Crystal record: Mn2CdGa (P4/mmm)

Mn2CdGa was built from Mn2ZnGa (P4/mmm) by replacing Zn by Cu, then replacing Cu by Cd.

How was it computed?
Structure relaxed by PBEsol in the program VASP. Relaxed separately: the machine-learned potential SevenNet-l3i5 and r2SCAN (GPAW).

Computing times, on virtual CPUs of a shared AMD EPYC server
Method | k-points | One run
PBEsol (VASP) | 11×11×11 | not given
r2SCAN (GPAW) | 11×11×11 | 5.2 min on 8 CPUs
SevenNet-l3i5 | n/a | under 1 s on 1 CPU
PBEsol+DMFT (w2dynamics) | 16×16×16 | not given
One run is the wall time to compute the 4-atom cell from scratch, at fixed geometry with those k-points, plus any analysis of its bands, orbitals and charges, which differs between methods. DMFT's k-points and times are for primitive cells, which can have fewer atoms, and one run covers its bands and all the iterations of its loop.

The formation energy's elemental references include antiferromagnetic fcc Mn. The anisotropy is the energy with the spins across an axis, as a mean over such directions, less that with them along it. Here that axis is the crystal's main axis of symmetry. It is the spin-orbit part alone, with no dipolar or shape energy, for a perfectly ordered crystal at 0 K, from the magnetic force theorem on a finer k-mesh than the one listed (in the first method, 16×16×17). In tests on 17 metals, PBEsol gave the measured sign for 16, but came within a factor of two for only 10. Bulk Mn2CdGa was computed with parallel spins. At its relaxed geometry under PBEsol, the lower of two antiparallel starts ends about 60 meV per magnetic atom higher, and no other order was tried.

Where are the atoms?
The crystal is tetragonal (P4/mmm). Its primitive cell in extended XYZ format, in Å:
4
Lattice="3.9484 0 0 0 3.9484 0 0 0 3.724" pbc="T T T"
Mn 0 1.974 1.862
Mn 1.974 0 1.862
Cd 0 0 0
Ga 1.974 1.974 0

What is known of its stability?
At 0 K, PBEsol finds no imaginary vibration at the zone centre. In PBEsol it is unstable against its elements.

What does the calculation predict?
Property | Method and value
Formation energy (eV/atom) | PBEsol gives 0.159, SevenNet-l3i5 gives 0.090
Spin moment per atom (μB) | PBEsol gives 1.40, r2SCAN gives 1.90
Volume per atom (Å³) | PBEsol gives 14.51, SevenNet-l3i5 gives 15.46
Magnetocrystalline anisotropy (positive for an easy axis), in meV/atom | PBEsol gives 0.237

It has no band gap in PBEsol, and the states at the Fermi level are mainly Mn d. Dynamical mean-field theory (PBEsol+DMFT in w2dynamics; U = 6 eV and J = 0.76 eV on Mn d) describes the paramagnet at 600 K. Such results depend on U and J. The paramagnet is a bad metal, in which d electrons of Mn scatter too strongly to form quasiparticles, so it has no mass enhancement. It has unscreened d moments of up to 3.1 μB.